Relaxed structures: Hg5S4Se

Films of Hg5S4Se with (100) faces were cut to different thicknesses. Each has the bulk's composition, and bare surfaces. Indices refer to the conventional cell of the ordered crystal (I-4m2). On the cubic axes of the simpler crystal in which S and Se aren't told apart, (100) is of the type {110}. The in-plane lattice was held at the bulk's, and all atoms relaxed.

The (100) surface of Hg5S4Se (I-4m2), 4.2 Å film, relaxed in PBEsol (Quantum ESPRESSO):
20
Lattice="4.2022 0 0 0 29.5935 0 0 0 15.1028" pbc="T T F"
Se 0 7.215 6.066
S 0 1.292 6.37
S 0 13.09 6.4
S 0 19.065 6.363
S 0 24.885 6.365
Hg 2.101 6.079 7.087
Hg 2.101 0.231 7.189
Hg 2.101 12.035 7.231
Hg 2.101 18 7.183
Hg 2.101 23.88 7.266
Hg 0 9.083 7.837
Hg 0 3.204 7.92
Hg 0 15.028 7.914
Hg 0 26.831 7.872
Hg 0 20.876 8.016
S 2.101 4.268 8.74
S 2.101 10.089 8.738
S 2.101 16.088 8.733
S 2.101 27.886 8.703
Se 2.101 22.011 9.037

The (100) surface of Hg5S4Se (I-4m2), 6.3 Å film, relaxed in PBEsol (Quantum ESPRESSO):
30
Lattice="4.2022 0 0 0 29.5935 0 0 0 17.2057" pbc="T T F"
Se 0 7.407 6.251
S 0 1.45 6.372
S 0 13.251 6.374
S 0 19.09 6.387
S 0 25.228 6.369
Hg 2.101 0.288 6.934
Hg 2.101 6.095 6.942
Hg 2.101 12.089 6.94
Hg 2.101 17.927 6.941
Hg 2.101 24.053 6.907
Hg 0 2.697 8.603
S 2.101 4.217 8.603
Hg 0 8.654 8.603
S 2.101 10.188 8.603
Hg 0 14.508 8.603
S 2.101 16.023 8.603
Hg 0 20.373 8.603
Se 2.101 22.041 8.603
Hg 0 26.468 8.603
S 2.101 27.985 8.603
Hg 2.101 0.288 10.272
Hg 2.101 6.095 10.264
Hg 2.101 12.089 10.265
Hg 2.101 17.927 10.264
Hg 2.101 24.053 10.298
S 0 1.45 10.834
S 0 13.251 10.832
S 0 19.09 10.819
S 0 25.228 10.837
Se 0 7.407 10.954

The (100) surface of Hg5S4Se (I-4m2), 8.4 Å film, relaxed in PBEsol (Quantum ESPRESSO):
40
Lattice="4.2022 0 0 0 29.5935 0 0 0 19.3085" pbc="T T F"
S 0 18.98 6.239
Se 0 7.254 6.262
S 0 13.164 6.332
S 0 25.158 6.313
S 0 1.365 6.434
Hg 2.101 12.107 7.131
Hg 2.101 17.931 7.056
Hg 2.101 24.053 7.051
Hg 2.101 0.288 7.204
Hg 2.101 6.085 7.245
Hg 0 20.659 8.051
Hg 0 8.949 8.212
Hg 0 14.786 8.217
Hg 0 2.968 8.335
Hg 0 26.687 8.271
S 2.101 16.106 8.73
Se 2.101 22.081 8.722
S 2.101 10.256 8.785
S 2.101 27.995 8.819
S 2.101 4.266 8.906
S 0 19.063 10.402
S 0 13.199 10.49
S 0 25.053 10.523
S 0 1.31 10.579
Se 0 7.284 10.587
Hg 2.101 11.89 11.037
Hg 2.101 17.764 10.974
Hg 2.101 23.746 11.097
Hg 2.101 29.582 11.091
Hg 2.101 5.862 11.258
Hg 0 15.085 12.105
Hg 0 20.881 12.063
Hg 0 26.904 12.177
Hg 0 3.134 12.252
Hg 0 9.256 12.258
S 2.101 16.161 12.874
S 2.101 10.362 12.995
Se 2.101 22.051 13.047
S 2.101 27.961 12.976
S 2.101 4.184 13.069
